Relaxed structures: YSc2Al2N5

Biaxial strain was applied to YSc2Al2N5 in the (0001) plane. Positive strain is tensile. The atoms and the rest of the lattice relaxed, so that the only stress is the imposed one.

YSc2Al2N5 (R3m), -1% biaxial strain in the (0001) plane, relaxed in r2SCAN (VASP):
{"group": "R3m", "cell": {"a": 3.095, "c": 38.4}, "sites": [["Al", "3a", 0, 0, 0.1984], ["Al", "3a", 0, 0, 0.8049], ["N", "3a", 0, 0, 0.1094], ["N", "3a", 0, 0, 0.2964], ["N", "3a", 0, 0, 0.5018], ["N", "3a", 0, 0, 0.6984], ["N", "3a", 0, 0, 0.8943], ["Sc", "3a", 0, 0, 0.5953], ["Sc", "3a", 0, 0, 0.9973], ["Y", "3a", 0, 0, 0.4039]]}

YSc2Al2N5 (R3m), -2% biaxial strain in the (0001) plane, relaxed in r2SCAN (VASP):
{"group": "R3m", "cell": {"a": 3.063, "c": 38.541}, "sites": [["Al", "3a", 0, 0, 0.1984], ["Al", "3a", 0, 0, 0.805], ["N", "3a", 0, 0, 0.1096], ["N", "3a", 0, 0, 0.2964], ["N", "3a", 0, 0, 0.5018], ["N", "3a", 0, 0, 0.6983], ["N", "3a", 0, 0, 0.8942], ["Sc", "3a", 0, 0, 0.5952], ["Sc", "3a", 0, 0, 0.9973], ["Y", "3a", 0, 0, 0.4039]]}

YSc2Al2N5 (R3m), -3% biaxial strain in the (0001) plane, relaxed in r2SCAN (VASP):
{"group": "R3m", "cell": {"a": 3.032, "c": 38.683}, "sites": [["Al", "3a", 0, 0, 0.1949], ["Al", "3a", 0, 0, 0.8017], ["N", "3a", 0, 0, 0.106], ["N", "3a", 0, 0, 0.3017], ["N", "3a", 0, 0, 0.4982], ["N", "3a", 0, 0, 0.7037], ["N", "3a", 0, 0, 0.8903], ["Sc", "3a", 0, 0, 0.0027], ["Sc", "3a", 0, 0, 0.4048], ["Y", "3a", 0, 0, 0.596]]}

YSc2Al2N5 (R3m), -3% biaxial strain in the (0001) plane, other dimensions held, relaxed in r2SCAN (VASP):
{"group": "R3m", "cell": {"a": 3.032, "c": 38.26}, "sites": [["Al", "3a", 0, 0, 0.1949], ["Al", "3a", 0, 0, 0.8017], ["N", "3a", 0, 0, 0.106], ["N", "3a", 0, 0, 0.3017], ["N", "3a", 0, 0, 0.4982], ["N", "3a", 0, 0, 0.7037], ["N", "3a", 0, 0, 0.8902], ["Sc", "3a", 0, 0, 0.0027], ["Sc", "3a", 0, 0, 0.4049], ["Y", "3a", 0, 0, 0.596]]}
